Crystal record: ZnIn2SnSb4 (I-42m)

The starting structure is a calculated one, made by putting other elements into a structure from the Materials Project or the Crystallography Open Database and relaxing it with the learned potential PET-OMat.

Method
Our DFT code relaxed the cell in r2SCAN, with our DFT code's soft PAW datasets, plane waves to 500 eV, Gaussian smearing of 0.02 eV. A copy was also relaxed with the hybrid HSE06 (VASP), PBEsol (our DFT code) and the machine-learned potential PET-OMat-S.

Computing times, on virtual CPUs of a shared AMD EPYC server
Method | k-points | One run
r2SCAN (our DFT code) | 6×6×6 | 88 s on 1 CPU
PBEsol (our DFT code) | 6×6×6 | 65 s on 1 CPU
MS-B86bl (VASP) | 6×6×6 | not given
r2SCAN+SOC (our DFT code) | 6×6×6 | 2.1 min on 2 CPUs
r2SCANh (VASP) | 3×3×3 | not given
HSE06 (VASP) | 3×3×3 | not given
PET-OMat-S | n/a | under 1 s on 1 CPU
One run is the wall time to compute the 8-atom cell from scratch, at fixed geometry with those k-points, plus any analysis of its bands, orbitals and charges, which differs between methods. Semilocal runs correct the energies, forces and stresses of r2SCANh (VASP) and HSE06 (VASP) for a coarse k-mesh, and a single run's time leaves them out.

Spin-orbit coupling is left out of the properties listed below, though the crystal holds Sb. The HSE06 k-mesh is coarse, which can put its gap about 0.1 eV off.

Structure
data_ZnIn2SnSb4
_symmetry_space_group_name_H-M 'I-42m'
_symmetry_Int_Tables_number 121
_cell_length_a 6.431
_cell_length_b 6.431
_cell_length_c 12.91
_cell_angle_alpha 90
_cell_angle_beta 90
_cell_angle_gamma 90
loop_
_atom_site_label
_atom_site_fract_x
_atom_site_fract_y
_atom_site_fract_z
Zn1 0 0 0
In1 0 0.5 0.25
Sn1 0 0 0.5
Sb1 0.2623 0.2623 0.3799

Zn has 4 Sb at 2.66 Å; In has 4 Sb at 2.83 Å; Sn has 4 Sb at 2.84 Å.

Stability
At 0 K, r2SCAN finds no imaginary vibration at the zone centre.

Properties
Property | r2SCAN | HSE06 | PBEsol | PET-OMat-S
Band gap (eV) | 0.04 | 0.34 | 0.00 | n/a
Formation energy (eV/atom) | −0.171 | −0.170 | −0.041 | −0.079
Volume per atom (Å³) | 33.37 | 33.35 | 32.81 | 34.70
Bulk modulus (GPa) | n/a | n/a | 45 | 37
Harmonic-mean electron mass (m_e) | n/a | 0.020 | n/a | n/a
Harmonic-mean hole mass (m_e) | n/a | 0.05 | n/a | n/a
Shear modulus (GPa) | n/a | n/a | 22 | 18

The r2SCAN gap is so narrow that the bands may be crossed or inverted.